Relaxed structures: GeSb2Se4

Films of GeSb2Se4 with (11-20) faces were cut to different thicknesses. Each has the bulk's composition, and bare surfaces. Indices refer to the conventional cell of the ordered crystal (R-3m). The in-plane lattice was held at the bulk's, and all atoms relaxed.

The (11-20) surface of GeSb2Se4 (R-3m), 3.9 Å film, relaxed in PBEsol (VASP):
14
Lattice="12.8653 -0.0014 0 -1.163 6.6002 0 0 0 14.9339" pbc="T T F"
Se 0.843 1.839 6.153
Se 10.859 4.759 6.153
Se 8.685 0.143 6.287
Se 3.018 6.455 6.287
Sb 7.155 2.201 6.565
Sb 4.548 4.397 6.565
Ge 0 0 7.475
Ge -0.582 3.3 7.459
Sb 5.129 1.097 8.368
Sb 6.573 5.501 8.368
Se 3.599 3.155 8.647
Se 8.103 3.444 8.647
Se 11.441 1.459 8.781
Se 0.261 5.14 8.781

The (11-20) surface of GeSb2Se4 (R-3m), 5.8 Å film, relaxed in PBEsol (VASP):
21
Lattice="12.8653 -0.0014 0 -1.163 6.6002 0 0 0 16.8678" pbc="T T F"
Se 0.856 1.632 6.205
Se 10.846 4.967 6.205
Se 8.593 0.212 6.379
Sb 7.404 2.42 6.388
Sb 4.298 4.179 6.388
Se 3.11 6.387 6.379
Ge -0.582 3.3 6.927
Ge 0 0 8.434
Sb 5.429 1.147 8.434
Se 10.861 1.926 8.434
Se 3.149 2.823 8.434
Se 8.553 3.776 8.434
Se 0.841 4.673 8.434
Sb 6.273 5.452 8.434
Ge -0.582 3.3 9.941
Se 8.593 0.212 10.489
Sb 7.404 2.42 10.48
Sb 4.298 4.179 10.48
Se 3.11 6.387 10.489
Se 0.856 1.632 10.663
Se 10.846 4.967 10.663

The (11-20) surface of GeSb2Se4 (R-3m), 7.7 Å film, relaxed in PBEsol (VASP):
28
Lattice="12.8653 -0.0014 0 -1.163 6.6002 0 0 0 18.8016" pbc="T T F"
Se 0.876 1.85 5.238
Se 10.826 4.749 5.238
Se 8.572 0.137 5.636
Se 3.13 6.461 5.636
Sb 7.267 2.359 5.804
Sb 4.435 4.24 5.804
Ge 0 0 6.534
Ge -0.582 3.3 6.517
Sb 5.298 1.208 7.638
Sb 6.405 5.391 7.638
Se 11.407 1.458 7.807
Se 0.295 5.141 7.807
Se 3.524 3.057 7.963
Se 8.178 3.541 7.963
Se 8.76 0.241 10.839
Se 2.942 6.358 10.839
Se 0.876 1.84 10.995
Se 10.826 4.758 10.995
Sb 6.986 2.091 11.163
Sb 4.716 4.508 11.163
Ge 0 0 12.284
Ge -0.582 3.3 12.268
Sb 5.017 0.94 12.997
Sb 6.686 5.659 12.997
Se 3.712 3.161 13.166
Se 7.99 3.438 13.166
Se 11.408 1.449 13.564
Se 0.294 5.15 13.564

The (11-20) surface of GeSb2Se4 (R-3m), 9.7 Å film, relaxed in PBEsol (VASP):
35
Lattice="12.8653 -0.0014 0 -1.163 6.6002 0 0 0 20.7355" pbc="T T F"
Se 8.655 0.257 6.244
Se 0.863 1.678 6.22
Sb 7.361 2.472 6.192
Sb 4.342 4.127 6.192
Se 10.84 4.921 6.22
Se 3.047 6.342 6.244
Ge -0.582 3.3 7.088
Sb 5.41 1.174 8.085
Sb 6.292 5.425 8.085
Se 3.16 2.809 8.241
Se 8.542 3.79 8.241
Ge 0 0 8.29
Se 10.926 1.95 8.585
Se 0.776 4.649 8.585
Se 8.689 0.24 10.368
Se 1.173 1.457 10.368
Sb 7.312 2.393 10.368
Ge -0.582 3.3 10.368
Sb 4.39 4.206 10.368
Se 10.529 5.142 10.368
Se 3.013 6.359 10.368
Se 10.926 1.95 12.15
Se 0.776 4.649 12.15
Ge 0 0 12.446
Se 3.16 2.809 12.495
Se 8.542 3.79 12.495
Sb 5.41 1.174 12.65
Sb 6.292 5.425 12.65
Ge -0.582 3.3 13.647
Se 8.655 0.257 14.492
Se 0.863 1.678 14.516
Sb 7.361 2.472 14.543
Sb 4.342 4.127 14.543
Se 10.84 4.921 14.516
Se 3.047 6.342 14.492
